Relaxed structures: Sr3TaAl2O9

In Sr3TaAl2O9, one Al atom in 6 was replaced by Si, Zn or Ge. All runs used one cell of 45 atoms, in which the atoms and the lattice relaxed.

Sr3TaAl2O9 (P-3m1), relaxed in r2SCAN:
{"group": "P-3m1", "cell": {"a": 5.456, "c": 6.719}, "sites": [["Al", "2d", "1/3", "2/3", 0.841], ["O", "3e", 0, 0.5, 0], ["O", "6i", 0.17, 0.3401, 0.6708], ["Sr", "1a", 0, 0, 0], ["Sr", "2d", "1/3", "2/3", 0.3208], ["Ta", "1b", 0, 0, 0.5]]}

Sr3TaAl2O9 (P-3m1), relaxed in PBEsol:
{"group": "P-3m1", "cell": {"a": 5.443, "c": 6.705}, "sites": [["Al", "2d", "1/3", "2/3", 0.1588], ["O", "3e", 0, 0.5, 0], ["O", "6i", 0.1702, 0.3403, 0.3291], ["Sr", "1a", 0, 0, 0], ["Sr", "2d", "1/3", "2/3", 0.68], ["Ta", "1b", 0, 0, 0.5]]}

Sr3TaAl2O9 (P-3m1), relaxed in r2SCAN+rVV10:
{"group": "P-3m1", "cell": {"a": 5.441, "c": 6.702}, "sites": [["Al", "2d", "1/3", "2/3", 0.1588], ["O", "3e", 0, 0.5, 0], ["O", "6i", 0.1702, 0.3405, 0.3291], ["Sr", "1a", 0, 0, 0], ["Sr", "2d", "1/3", "2/3", 0.6787], ["Ta", "1b", 0, 0, 0.5]]}

Sr3TaAl2O9 (P-3m1), relaxed in HSE06:
{"group": "P-3m1", "cell": {"a": 5.451, "c": 6.711}, "sites": [["Al", "2d", "1/3", "2/3", 0.1596], ["O", "3e", 0, 0.5, 0], ["O", "6i", 0.1697, 0.3394, 0.3294], ["Sr", "1a", 0, 0, 0], ["Sr", "2d", "1/3", "2/3", 0.6808], ["Ta", "1b", 0, 0, 0.5]]}

Si substituting for Al in Sr3TaAl2O9 (P-3m1), 1 in 6, relaxed in r2SCAN:
{"group": "R3", "cell": {"a": 9.414, "c": 20.064}, "sites": [["Al", "3a", 0, 0, 0.3859], ["Al", "3a", 0, 0, 0.7186], ["Al", "9b", 0.0002, 0.3335, 0.9473], ["O", "9b", 0.0002, 0.1578, 0.0031], ["O", "9b", 0.0013, 0.4965, 0.5572], ["O", "9b", 0.0015, 0.4967, 0.8895], ["O", "9b", 0.0019, 0.1689, 0.6661], ["O", "9b", 0.0021, 0.837, 0.7758], ["O", "9b", 0.157, 0.156, 0.108], ["O", "9b", 0.1646, 0.1639, 0.4431], ["O", "9b", 0.1663, 0.3358, 0.5571], ["O", "9b", 0.1664, 0.4976, 0.0002], ["Si", "3a", 0, 0, 0.0529], ["Sr", "3a", 0, 0, 0.2276], ["Sr", "3a", 0, 0, 0.5597], ["Sr", "3a", 0, 0, 0.8926], ["Sr", "9b", 0.0001, 0.6652, 0.9999], ["Sr", "9b", 0.0002, 0.3348, 0.1068], ["Ta", "9b", 0.0009, 0.6673, 0.8333]]}

Si substituting for Al in Sr3TaAl2O9 (P-3m1), 1 in 6, relaxed in PBEsol:
{"group": "R3", "cell": {"a": 9.392, "c": 20.022}, "sites": [["Al", "3a", 0, 0, 0.3859], ["Al", "3a", 0, 0, 0.7185], ["Al", "9b", 0.0001, 0.333, 0.9473], ["O", "9b", 0.0003, 0.1581, 0.003], ["O", "9b", 0.0013, 0.4964, 0.5573], ["O", "9b", 0.0016, 0.4964, 0.8896], ["O", "9b", 0.002, 0.1689, 0.6662], ["O", "9b", 0.0022, 0.8371, 0.7757], ["O", "9b", 0.157, 0.1561, 0.108], ["O", "9b", 0.1645, 0.1637, 0.4431], ["O", "9b", 0.1664, 0.3358, 0.5571], ["O", "9b", 0.1664, 0.4975, 0.0003], ["Si", "3a", 0, 0, 0.053], ["Sr", "3a", 0, 0, 0.228], ["Sr", "3a", 0, 0, 0.5599], ["Sr", "3a", 0, 0, 0.8927], ["Sr", "9b", 0, 0.6648, 0.9999], ["Sr", "9b", 0.0002, 0.3352, 0.1066], ["Ta", "9b", 0.0012, 0.6672, 0.8333]]}

Si substituting for Al in Sr3TaAl2O9 (P-3m1), 1 in 6, relaxed in r2SCAN+rVV10:
{"group": "R3", "cell": {"a": 9.389, "c": 20.01}, "sites": [["Al", "3a", 0, 0, 0.3858], ["Al", "3a", 0, 0, 0.7185], ["Al", "9b", 0.0001, 0.3331, 0.9474], ["O", "9b", 0.0002, 0.158, 0.003], ["O", "9b", 0.0013, 0.4963, 0.5572], ["O", "9b", 0.0015, 0.4964, 0.8895], ["O", "9b", 0.0019, 0.1689, 0.6662], ["O", "9b", 0.002, 0.8372, 0.7758], ["O", "9b", 0.1569, 0.156, 0.108], ["O", "9b", 0.1644, 0.1637, 0.4431], ["O", "9b", 0.1662, 0.3357, 0.5571], ["O", "9b", 0.1664, 0.4976, 0.0003], ["Si", "3a", 0, 0, 0.0528], ["Sr", "3a", 0, 0, 0.2275], ["Sr", "3a", 0, 0, 0.5596], ["Sr", "3a", 0, 0, 0.8924], ["Sr", "9b", 0.0001, 0.6651, 0.9999], ["Sr", "9b", 0.0002, 0.3349, 0.1069], ["Ta", "9b", 0.001, 0.6672, 0.8333]]}

Si substituting for Al in Sr3TaAl2O9 (P-3m1), 1 in 6, relaxed in HSE06:
{"group": "R3", "cell": {"a": 9.405, "c": 20.041}, "sites": [["Al", "3a", 0, 0, 0.052], ["Al", "3a", 0, 0, 0.7194], ["Al", "9b", 0.0001, 0.3331, 0.6137], ["O", "9b", 0.0003, 0.1577, 0.3367], ["O", "9b", 0.0013, 0.4967, 0.8905], ["O", "9b", 0.0016, 0.497, 0.2227], ["O", "9b", 0.0018, 0.1689, 0.9994], ["O", "9b", 0.0023, 0.8367, 0.1091], ["O", "9b", 0.1571, 0.1561, 0.4415], ["O", "9b", 0.1651, 0.1643, 0.7765], ["O", "9b", 0.1663, 0.4976, 0.3335], ["O", "9b", 0.1667, 0.3358, 0.8904], ["Si", "3a", 0, 0, 0.3865], ["Sr", "3a", 0, 0, 0.2267], ["Sr", "3a", 0, 0, 0.5614], ["Sr", "3a", 0, 0, 0.8935], ["Sr", "9b", 0.0003, 0.3349, 0.4396], ["Sr", "9b", 0.0011, 0.6678, 0.6666], ["Ta", "9b", 0.001, 0.6673, 0.1666]]}

Zn substituting for Al in Sr3TaAl2O9 (P-3m1), 1 in 6, relaxed in r2SCAN:
{"group": "R3", "cell": {"a": 9.494, "c": 20.3}, "sites": [["Al", "3a", 0, 0, 0.3867], ["Al", "3a", 0, 0, 0.7208], ["Al", "9b", 0.0007, 0.3384, 0.9453], ["O", "9b", 0, 0.4974, 0.5568], ["O", "9b", 0.0017, 0.8301, 0.1122], ["O", "9b", 0.0018, 0.8384, 0.4429], ["O", "9b", 0.0022, 0.4949, 0.2235], ["O", "9b", 0.0027, 0.1662, 0.3326], ["O", "9b", 0.1559, 0.4876, 0.6653], ["O", "9b", 0.1631, 0.1613, 0.7769], ["O", "9b", 0.1664, 0.0028, 0.6668], ["O", "9b", 0.1667, 0.3355, 0.2242], ["Sr", "3a", 0, 0, 0.2239], ["Sr", "3a", 0, 0, 0.5596], ["Sr", "3a", 0, 0, 0.8949], ["Sr", "9b", 0.0002, 0.3299, 0.1063], ["Sr", "9b", 0.0002, 0.6703, 0.0007], ["Ta", "9b", 0.0034, 0.6695, 0.5005], ["Zn", "3a", 0, 0, 0.0522]]}

Zn substituting for Al in Sr3TaAl2O9 (P-3m1), 1 in 6, relaxed in PBEsol:
{"group": "R3", "cell": {"a": 9.469, "c": 20.249}, "sites": [["Al", "3a", 0, 0, 0.0539], ["Al", "3a", 0, 0, 0.7199], ["Al", "9b", 0.0008, 0.3387, 0.2788], ["O", "9b", 0, 0.4972, 0.8902], ["O", "9b", 0.0017, 0.8307, 0.4453], ["O", "9b", 0.0019, 0.8385, 0.7763], ["O", "9b", 0.002, 0.4948, 0.5569], ["O", "9b", 0.0026, 0.1663, 0.666], ["O", "9b", 0.1567, 0.4882, 0.9987], ["O", "9b", 0.163, 0.1612, 0.1101], ["O", "9b", 0.1666, 0.0029, 0], ["O", "9b", 0.1667, 0.3355, 0.5575], ["Sr", "3a", 0, 0, 0.2288], ["Sr", "3a", 0, 0, 0.5575], ["Sr", "3a", 0, 0, 0.8932], ["Sr", "9b", 0.0002, 0.3298, 0.4393], ["Sr", "9b", 0.0003, 0.6704, 0.334], ["Ta", "9b", 0.0037, 0.6697, 0.8338], ["Zn", "3a", 0, 0, 0.3856]]}

Zn substituting for Al in Sr3TaAl2O9 (P-3m1), 1 in 6, relaxed in r2SCAN+rVV10:
{"group": "R3", "cell": {"a": 9.463, "c": 20.246}, "sites": [["Al", "3a", 0, 0, 0.054], ["Al", "3a", 0, 0, 0.7199], ["Al", "9b", 0.0008, 0.3384, 0.2786], ["O", "9b", 0.0002, 0.4972, 0.8903], ["O", "9b", 0.0017, 0.8384, 0.7762], ["O", "9b", 0.0018, 0.4945, 0.5567], ["O", "9b", 0.0018, 0.8309, 0.4455], ["O", "9b", 0.0025, 0.1663, 0.666], ["O", "9b", 0.1566, 0.4876, 0.999], ["O", "9b", 0.1629, 0.1613, 0.1101], ["O", "9b", 0.1664, 0.0025, 0], ["O", "9b", 0.1666, 0.3355, 0.5576], ["Sr", "3a", 0, 0, 0.2281], ["Sr", "3a", 0, 0, 0.5571], ["Sr", "3a", 0, 0, 0.8926], ["Sr", "9b", 0.0003, 0.33, 0.4398], ["Sr", "9b", 0.0003, 0.6703, 0.334], ["Ta", "9b", 0.0034, 0.6694, 0.8338], ["Zn", "3a", 0, 0, 0.3854]]}

Zn substituting for Al in Sr3TaAl2O9 (P-3m1), 1 in 6, relaxed in HSE06:
{"group": "R3", "cell": {"a": 9.485, "c": 20.34}, "sites": [["Al", "3a", 0, 0, 0.3872], ["Al", "3a", 0, 0, 0.7215], ["Al", "9b", 0.0005, 0.3381, 0.9444], ["O", "9b", 0.0009, 0.4986, 0.5569], ["O", "9b", 0.0016, 0.8381, 0.443], ["O", "9b", 0.0018, 0.8288, 0.1126], ["O", "9b", 0.0028, 0.1663, 0.3325], ["O", "9b", 0.0028, 0.4948, 0.223], ["O", "9b", 0.1542, 0.4848, 0.6653], ["O", "9b", 0.1634, 0.161, 0.7772], ["O", "9b", 0.1658, 0.0021, 0.6668], ["O", "9b", 0.1672, 0.3356, 0.2244], ["Sr", "3a", 0, 0, 0.2239], ["Sr", "3a", 0, 0, 0.5596], ["Sr", "3a", 0, 0, 0.8931], ["Sr", "9b", 0.0003, 0.3305, 0.1065], ["Sr", "9b", 0.0011, 0.6717, 0.0008], ["Ta", "9b", 0.0031, 0.6694, 0.5006], ["Zn", "3a", 0, 0, 0.0525]]}

Ge substituting for Al in Sr3TaAl2O9 (P-3m1), 1 in 6, relaxed in r2SCAN:
{"group": "R3", "cell": {"a": 9.454, "c": 20.149}, "sites": [["Al", "3a", 0, 0, 0.3861], ["Al", "3a", 0, 0, 0.7191], ["Al", "9b", 0.0006, 0.3353, 0.9469], ["Ge", "3a", 0, 0, 0.0523], ["O", "9b", 0, 0.8361, 0.4432], ["O", "9b", 0, 0.1652, 0.0006], ["O", "9b", 0, 0.167, 0.3333], ["O", "9b", 0.0003, 0.4971, 0.8899], ["O", "9b", 0.0004, 0.4967, 0.557], ["O", "9b", 0.0004, 0.8367, 0.7764], ["O", "9b", 0.1621, 0.1617, 0.1095], ["O", "9b", 0.1638, 0.334, 0.5569], ["O", "9b", 0.1663, 0.4995, 0.3331], ["Sr", "3a", 0, 0, 0.2273], ["Sr", "3a", 0, 0, 0.56], ["Sr", "3a", 0, 0, 0.8922], ["Sr", "9b", 0, 0.6648, 0.0001], ["Sr", "9b", 0.0003, 0.3347, 0.1068], ["Ta", "9b", 0.0018, 0.6682, 0.5007]]}

Ge substituting for Al in Sr3TaAl2O9 (P-3m1), 1 in 6, relaxed in PBEsol:
{"group": "R3", "cell": {"a": 9.434, "c": 20.111}, "sites": [["Al", "3a", 0, 0, 0.3862], ["Al", "3a", 0, 0, 0.7191], ["Al", "9b", 0.0006, 0.3353, 0.9469], ["Ge", "3a", 0, 0, 0.0522], ["O", "9b", 0, 0.1656, 0.0005], ["O", "9b", 0, 0.1669, 0.3333], ["O", "9b", 0.0001, 0.8363, 0.4431], ["O", "9b", 0.0002, 0.497, 0.8899], ["O", "9b", 0.0004, 0.8369, 0.7764], ["O", "9b", 0.0004, 0.4966, 0.557], ["O", "9b", 0.1624, 0.162, 0.1095], ["O", "9b", 0.1635, 0.334, 0.557], ["O", "9b", 0.1663, 0.4996, 0.3331], ["Sr", "3a", 0, 0, 0.2277], ["Sr", "3a", 0, 0, 0.5603], ["Sr", "3a", 0, 0, 0.8923], ["Sr", "9b", 0, 0.6645, 0.0001], ["Sr", "9b", 0.0003, 0.3349, 0.1065], ["Ta", "9b", 0.0018, 0.6681, 0.5007]]}

Ge substituting for Al in Sr3TaAl2O9 (P-3m1), 1 in 6, relaxed in r2SCAN+rVV10:
{"group": "R3", "cell": {"a": 9.429, "c": 20.094}, "sites": [["Al", "3a", 0, 0, 0.3861], ["Al", "3a", 0, 0, 0.719], ["Al", "9b", 0.0006, 0.3352, 0.947], ["Ge", "3a", 0, 0, 0.0522], ["O", "9b", 0, 0.1653, 0.0006], ["O", "9b", 0.0001, 0.8363, 0.4431], ["O", "9b", 0.0001, 0.167, 0.3333], ["O", "9b", 0.0002, 0.4968, 0.8899], ["O", "9b", 0.0004, 0.8369, 0.7764], ["O", "9b", 0.0004, 0.4965, 0.557], ["O", "9b", 0.1621, 0.1616, 0.1094], ["O", "9b", 0.1635, 0.3339, 0.557], ["O", "9b", 0.1663, 0.4995, 0.3331], ["Sr", "3a", 0, 0, 0.2271], ["Sr", "3a", 0, 0, 0.5599], ["Sr", "3a", 0, 0, 0.8922], ["Sr", "9b", 0, 0.6649, 0.0001], ["Sr", "9b", 0.0003, 0.3346, 0.1069], ["Ta", "9b", 0.0017, 0.6681, 0.5006]]}

Ge substituting for Al in Sr3TaAl2O9 (P-3m1), 1 in 6, relaxed in HSE06:
{"group": "R3", "cell": {"a": 9.447, "c": 20.123}, "sites": [["Al", "3a", 0, 0, 0.3863], ["Al", "3a", 0, 0, 0.7193], ["Al", "9b", 0.0005, 0.3351, 0.9468], ["Ge", "3a", 0, 0, 0.0524], ["O", "9b", 0, 0.8357, 0.4431], ["O", "9b", 0.0001, 0.1651, 0.0008], ["O", "9b", 0.0001, 0.1669, 0.3332], ["O", "9b", 0.0002, 0.4974, 0.8898], ["O", "9b", 0.0004, 0.497, 0.5569], ["O", "9b", 0.0005, 0.8364, 0.7765], ["O", "9b", 0.1623, 0.1619, 0.1096], ["O", "9b", 0.164, 0.3339, 0.5569], ["O", "9b", 0.1664, 0.4995, 0.3331], ["Sr", "3a", 0, 0, 0.2279], ["Sr", "3a", 0, 0, 0.5606], ["Sr", "3a", 0, 0, 0.8927], ["Sr", "9b", 0.0003, 0.3348, 0.1062], ["Sr", "9b", 0.001, 0.6674, 0.3335], ["Ta", "9b", 0.0015, 0.668, 0.5006]]}
